Crystal record: Sr2Rh2Co (Immm)

This crystal was derived from Sr2Rh2Ni (Immm) by replacing Ni by Co.

Method
VASP relaxed the cell in PBEsol, with PBE PAW potentials (Co, Sr_sv, Rh_pv), a 450 eV cutoff, Gaussian smearing of 0.1 eV. A copy was also relaxed with the machine-learned potential PET-OMat-S.

Computing times, on virtual CPUs of a shared Intel Xeon server
Method | k-points | One run
PBEsol (VASP) | 11×11×11 | not given
PET-OMat-S | n/a | under 1 s on 1 CPU
PBEsol+DMFT (w2dynamics) | 8×8×8 | 11 min on 8 CPUs
One run is the wall time to compute the 5-atom cell from scratch, at fixed geometry with those k-points, plus any analysis of its bands, orbitals and charges, which differs between methods. DMFT's k-points and times are for primitive cells, which can have fewer atoms, and one run covers its bands and all the iterations of its loop.

The density of states is a broadened average over interpolated bands, and can be 20% or more from the value at the Fermi level itself. The spins were started parallel, and another order may lie lower.

Properties
Property | PBEsol | PET-OMat-S
Formation energy (eV/atom) | −0.028 | −0.069
Spin moment per atom (μB) | 0.41 | n/a
Volume per atom (Å³) | 21.09 | 22.24
Bulk modulus (GPa) | n/a | 61
Density of states at E_F (states/eV per atom) | 1.01 | n/a

It has no band gap in PBEsol, and the states at the Fermi level are mainly Rh d and Co d. Dynamical mean-field theory (PBEsol+DMFT in w2dynamics; U = 7.3 eV and J = 0.88 eV on Co d; U = 4.5 eV and J = 0.67 eV on Rh d) describes the paramagnet at 600 K. Such results depend on U and J. The paramagnet is a metal whose quasiparticles are damped, so its mass enhancement is rough. It has a mass enhancement of 3.3 and unscreened d moments of up to 1.4 μB.

Stability
At 0 K, PET-OMat-S finds no imaginary vibration in a supercell of 40 atoms.

Structure
The crystal is orthorhombic (Immm). Its primitive cell in POSCAR format:
Sr2Rh2Co
1.0
-2.0696 2.6907 4.7336
2.0696 -2.6907 4.7336
2.0696 2.6907 -4.7336
Co Sr Rh
1 2 2
Direct
0 0.5 0.5
0.3015 0.3015 0
0.6985 0.6985 0
0.2524 0 0.2524
0.7476 0 0.7476